Monoclinic Ag2As2S3Te3 from first principles

This crystal was derived from Ag2P2S3Te3 (Cm; itself made from AgPS3 by substitution) by replacing P by As.

How was it computed?
The geometry is from PBEsol (420 eV cutoff) under symmetry constraints. Values from the machine-learned potential MACE-MPA-0 follow a separate relaxation.

Computing times, on virtual CPUs of a shared Intel Xeon (Granite Rapids) server
Method | k-points | One run
PBEsol | 5×5×6 | 3.3 min on 1 CPU
MACE-MPA-0 | n/a | under 1 s on 1 CPU
One run is the wall time to compute the 10-atom cell from scratch, at fixed geometry with those k-points, plus any analysis of its bands, orbitals and charges, which differs between methods.

A machine-learned potential finds that this structure, once disturbed, distorts and gains at least 8 meV per atom. The density of states is a broadened average over interpolated bands, and can be 20% or more from the value at the Fermi level itself. The formation energy's elemental references include the S8 molecule.

Where are the atoms?
data_Ag2As2S3Te3
_symmetry_space_group_name_H-M 'Cm'
_symmetry_Int_Tables_number 8
_cell_length_a 11.617
_cell_length_b 7.58
_cell_length_c 6.456
_cell_angle_alpha 90
_cell_angle_beta 119.85
_cell_angle_gamma 90
loop_
_atom_site_label
_atom_site_fract_x
_atom_site_fract_y
_atom_site_fract_z
As1 0.3389 0 0.4387
As2 0.6621 0 0.5626
S1 0.6896 0 0.2437
S2 0.8489 0 0.8955
S3 0.1624 0 0.0859
Ag1 0.0102 0.2709 0.9856
Te1 0.2739 0 0.78
Te2 0.0019 0.2217 0.5111

What does the calculation predict?
Method | Formation energy (eV/atom) | Volume per atom (Å³) | Density of states at E_F (states/eV per atom)
PBEsol | 0.050 | 24.65 | 0.19
MACE-MPA-0 | 0.021 | 28.28 | n/a

It has no band gap in PBEsol, and the states at the Fermi level are mainly Te p and S p.

What is known of its stability?
At 0 K, MACE-MPA-0 finds it unstable, with imaginary vibration at the zone centre (down to 30i cm⁻¹). In PBEsol it is unstable against its elements.